Relaxed structures: Hf2Zr2WC5

The amount of Ti in Hf2Zr2WC5 was varied, by putting it in place of one Hf atom (site 2 of 2) in cells of 30 and 20 atoms. In each cell the atoms and the lattice relaxed.

Ti substituting for Hf (site 2 of 2) in Hf2Zr2WC5 (R3m), 16.7% Ti, relaxed in r2SCAN:
30
Lattice="4.8609 2.8064 -0.0014 4.8626 -2.8094 -0.0007 -1.6174 -0.9338 -13.2549" pbc="T T T"
C 4.865 -0.97 -13.183
C -1.587 -0.916 -13.176
C 1.594 -0.917 -13.182
Ti 0.002 0.001 -11.902
Hf 3.244 0.002 -11.876
Hf 6.486 0 -11.877
C 3.265 -1.883 -10.558
C 1.604 0.926 -10.557
C 4.865 0.959 -10.558
Hf 1.621 -0.932 -9.228
Hf 4.866 -0.94 -9.228
Hf 3.249 1.876 -9.239
C 0.001 0.001 -7.904
C 3.245 0.004 -7.846
C 6.488 -0.001 -7.847
W 3.315 -1.932 -6.658
W 1.562 0.902 -6.658
W 4.847 1.027 -6.659
C 4.861 -0.953 -5.471
C 1.607 -0.929 -5.47
C 3.254 1.879 -5.459
Zr 3.24 -0.001 -4.081
Zr 6.482 -0.003 -4.082
Zr -0.001 0 -4.015
C 3.244 -1.874 -2.7
C 1.618 0.934 -2.697
C 4.861 0.937 -2.7
Zr 1.622 -0.935 -1.307
Zr 4.863 -0.937 -1.308
Zr 3.237 1.869 -1.307

Ti substituting for Hf (site 2 of 2) in Hf2Zr2WC5 (R3m), 16.7% Ti, relaxed in PBEsol:
30
Lattice="4.8249 2.7856 0 4.825 -2.7859 0 -1.6082 -0.9285 -13.1635" pbc="T T T"
C 4.825 -0.963 -13.09
C -1.578 -0.911 -13.089
C 1.579 -0.911 -13.09
Ti 0 0 -11.814
Hf 3.217 0 -11.799
Hf 6.433 0 -11.799
C 3.24 -1.871 -10.487
C 1.585 0.915 -10.487
C 4.825 0.955 -10.487
Hf 1.606 -0.927 -9.168
Hf 4.825 -0.932 -9.168
Hf 3.219 1.859 -9.17
C 0 0 -7.817
C 3.217 0.001 -7.8
C 6.434 0 -7.8
W 3.229 -1.868 -6.607
W 1.599 0.923 -6.606
W 4.822 0.945 -6.607
C 1.607 -0.928 -5.431
C 4.825 -0.93 -5.431
C 3.218 1.858 -5.428
Zr 0.001 0 -4.023
Zr 3.216 0 -4.033
Zr 6.433 -0.001 -4.033
C 3.217 -1.858 -2.679
C 1.608 0.928 -2.675
C 4.825 0.929 -2.679
Zr 1.608 -0.928 -1.3
Zr 4.826 -0.929 -1.3
Zr 3.216 1.857 -1.299

Ti substituting for Hf (site 2 of 2) in Hf2Zr2WC5 (R3m), 25% Ti, relaxed in r2SCAN:
20
Lattice="-3.234 0 0 1.617 2.8007 0 1.617 0.9336 -26.438" pbc="T T T"
C -1.617 0.934 -26.405
Hf 0 1.867 -25.07
C 1.617 2.801 -23.703
Hf -1.617 0.934 -22.374
C 0 1.867 -21.007
W 1.617 2.801 -19.796
C -1.617 0.934 -18.608
Zr 0 1.867 -17.196
C 1.617 2.801 -15.836
Zr -1.617 0.934 -14.438
C 0 1.867 -13.065
Ti 1.617 2.801 -11.85
C -1.617 0.934 -10.608
Hf 0 1.867 -9.291
C 1.617 2.801 -7.917
W -1.617 0.934 -6.705
C 0 1.867 -5.52
Zr 1.617 2.801 -4.11
C -1.617 0.934 -2.745
Zr 0 1.867 -1.355

Ti substituting for Hf (site 2 of 2) in Hf2Zr2WC5 (R3m), 25% Ti, relaxed in PBEsol:
20
Lattice="-3.2104 0 0 1.6052 2.7803 0 1.6052 0.9268 -26.2488" pbc="T T T"
C -1.605 0.927 -26.221
Hf 0 1.854 -24.892
C 1.605 2.78 -23.535
Hf -1.605 0.927 -22.211
C 0 1.854 -20.852
W 1.605 2.78 -19.65
C -1.605 0.927 -18.469
Zr 0 1.854 -17.068
C 1.605 2.78 -15.716
Zr -1.605 0.927 -14.332
C 0 1.854 -12.967
Ti 1.605 2.78 -11.766
C -1.605 0.927 -10.543
Hf 0 1.854 -9.228
C 1.605 2.78 -7.861
W -1.605 0.927 -6.66
C 0 1.854 -5.482
Zr 1.605 2.78 -4.083
C -1.605 0.927 -2.727
Zr 0 1.854 -1.348
